Relaxed structures: NaLiAl2Se4

Films of NaLiAl2Se4 were cut with (010), (100) or (110) faces. Each has the bulk's composition, and bare surfaces. Indices refer to the conventional cell of the ordered crystal (C2221). The in-plane lattice was held at the bulk's, and all atoms relaxed.

The (010) surface of NaLiAl2Se4 (C2221), 9.6 Å film, relaxed in PBEsol:
32
Lattice="9.1645 0 0 0 9.1364 0 0 0 21.5873" pbc="T T F"
Al 0 0 6.122
Se 5.783 4.462 6.556
Se 3.382 4.675 6.556
Na 4.582 0 6.781
Se 8.62 1.849 7.85
Se 0.544 7.288 7.85
Li 2.134 2.915 8.203
Li 7.03 6.222 8.203
Al 6.612 3.031 8.389
Al 2.552 6.105 8.389
Se 4.536 1.903 8.856
Se 4.629 7.234 8.856
Na 0 0 10.046
Se 2.084 4.508 10.136
Se 7.081 4.628 10.136
Al 4.582 0 10.326
Al 0 4.568 11.262
Se 6.666 0.06 11.451
Na 4.582 4.568 11.541
Se 2.498 9.076 11.451
Se 9.118 2.666 12.731
Se 0.046 6.471 12.731
Al 2.03 1.537 13.199
Al 7.134 7.599 13.199
Li 6.717 1.654 13.384
Li 2.448 7.483 13.384
Se 4.038 2.719 13.738
Se 5.126 6.417 13.738
Na 0 4.568 14.806
Se 1.201 0.106 15.031
Se 7.964 9.03 15.031
Al 4.582 4.568 15.465

The (100) surface of NaLiAl2Se4 (C2221), 9.1 Å film, relaxed in PBEsol:
32
Lattice="9.6092 0 0 0 9.1645 0 0 0 21.3882" pbc="T T F"
Al 4.805 2.291 6.122
Se 9.429 5.684 6.542
Se 0.18 8.062 6.542
Li 4.805 6.873 7.205
Se 3.082 1.587 7.95
Se 6.527 2.996 7.95
Na 7.735 0.361 8.194
Na 1.874 4.221 8.194
Al 7.938 4.898 8.352
Al 1.671 8.849 8.352
Se 2.909 6.843 8.749
Se 6.7 6.904 8.749
Li 4.805 2.291 9.834
Se 0.14 0.106 10.185
Se 9.469 4.476 10.185
Al 4.805 6.873 10.227
Al 0 2.291 11.161
Se 4.664 4.689 11.203
Se 4.945 9.058 11.203
Li 0 6.873 11.554
Se 1.895 2.261 12.64
Se 7.714 2.321 12.64
Al 6.476 0.315 13.036
Al 3.134 4.267 13.036
Na 6.679 4.943 13.194
Na 2.93 8.803 13.194
Se 1.722 6.169 13.438
Se 7.887 7.578 13.438
Li 0 2.291 14.183
Se 4.985 1.102 14.846
Se 4.625 3.48 14.846
Al 0 6.873 15.266

The (110) surface of NaLiAl2Se4 (C2221), 13.2 Å film, relaxed in PBEsol:
32
Lattice="6.6297 0 0 0 9.1645 0 0 0 23.8979" pbc="T T F"
Na 1.751 0.089 6.414
Se 4.552 0.237 6.474
Se 0.682 2.539 7.313
Se 4.057 4.39 7.394
Se 0.899 6.647 7.435
Li 4.874 7.144 7.581
Al 4.935 2.13 7.729
Al 1.784 4.496 7.959
Li 0.739 2.059 9.816
Al 0.67 7.031 9.775
Se 4.9 1.948 10.171
Se 4.955 7.143 10.193
Na 4.229 4.551 10.391
Se 1.246 4.776 10.504
Se 1.631 9.015 10.647
Al 3.982 9.122 10.928
Al 1.644 4.54 12.97
Se 3.995 4.433 13.251
Se 4.38 0.193 13.393
Na 1.397 9.133 13.507
Se 0.671 2.561 13.705
Se 0.726 6.53 13.727
Al 4.956 2.449 14.123
Li 4.887 6.641 14.081
Al 3.842 9.078 15.939
Al 0.691 6.713 16.169
Li 0.753 2.562 16.317
Se 4.727 2.064 16.463
Se 1.569 8.972 16.504
Se 4.944 7.121 16.585
Se 1.074 4.819 17.424
Na 3.876 4.671 17.484
